Relaxed structures: BaRuGeO6

In BaRuGeO6, every Ru atom was replaced by Fe or Os. Each began in the structure of BaRuGeO6, and the atoms and the lattice relaxed within its symmetry.

BaRuGeO6 (P312), spin-polarized, relaxed in r2SCAN (VASP):
{"group": "P312", "cell": {"a": 5.109, "c": 5.744}, "sites": [["Ba", "1a", 0, 0, 0], ["Ge", "1d", "1/3", "2/3", 0.5], ["O", "6l", 0.0029, 0.3951, 0.3118], ["Ru", "1f", "2/3", "1/3", 0.5]]}

BaRuGeO6 (P312), spin-polarized, relaxed in PBEsol (Quantum ESPRESSO):
{"group": "P312", "cell": {"a": 5.114, "c": 5.681}, "sites": [["Ba", "1a", 0, 0, 0], ["Ge", "1d", "1/3", "2/3", 0.5], ["O", "6l", 0.0007, 0.3974, 0.3087], ["Ru", "1f", "2/3", "1/3", 0.5]]}

BaFeGeO6 (P312), spin-polarized, relaxed in PBEsol (Quantum ESPRESSO):
{"group": "P312", "cell": {"a": 4.958, "c": 5.726}, "sites": [["Ba", "1a", 0, 0, 0], ["Fe", "1f", "2/3", "1/3", 0.5], ["Ge", "1d", "1/3", "2/3", 0.5], ["O", "6l", 0.402, 0.0096, 0.3134]]}

BaOsGeO6 (P312), relaxed in PBEsol (Quantum ESPRESSO):
{"group": "P312", "cell": {"a": 5.163, "c": 5.621}, "sites": [["Ba", "1a", 0, 0, 0], ["Ge", "1d", "1/3", "2/3", 0.5], ["O", "6l", 0.4074, 0.0004, 0.3043], ["Os", "1f", "2/3", "1/3", 0.5]]}

BaFeGeO6 (P312), held on the lattice of BaRuGeO6, spin-polarized, relaxed in r2SCAN (VASP):
{"group": "P312", "cell": {"a": 5.109, "c": 5.741}, "sites": [["Ba", "1a", 0, 0, 0], ["Fe", "1f", "2/3", "1/3", 0.5], ["Ge", "1d", "1/3", "2/3", 0.5], ["O", "6l", 0.4012, 0.0058, 0.3159]]}

BaFeGeO6 (P312), held on the lattice of BaRuGeO6, spin-polarized, relaxed in PBEsol (Quantum ESPRESSO):
{"group": "P312", "cell": {"a": 5.114, "c": 5.681}, "sites": [["Ba", "1a", 0, 0, 0], ["Fe", "1f", "2/3", "1/3", 0.5], ["Ge", "1d", "1/3", "2/3", 0.5], ["O", "6l", 0.4065, 0.0102, 0.3136]]}
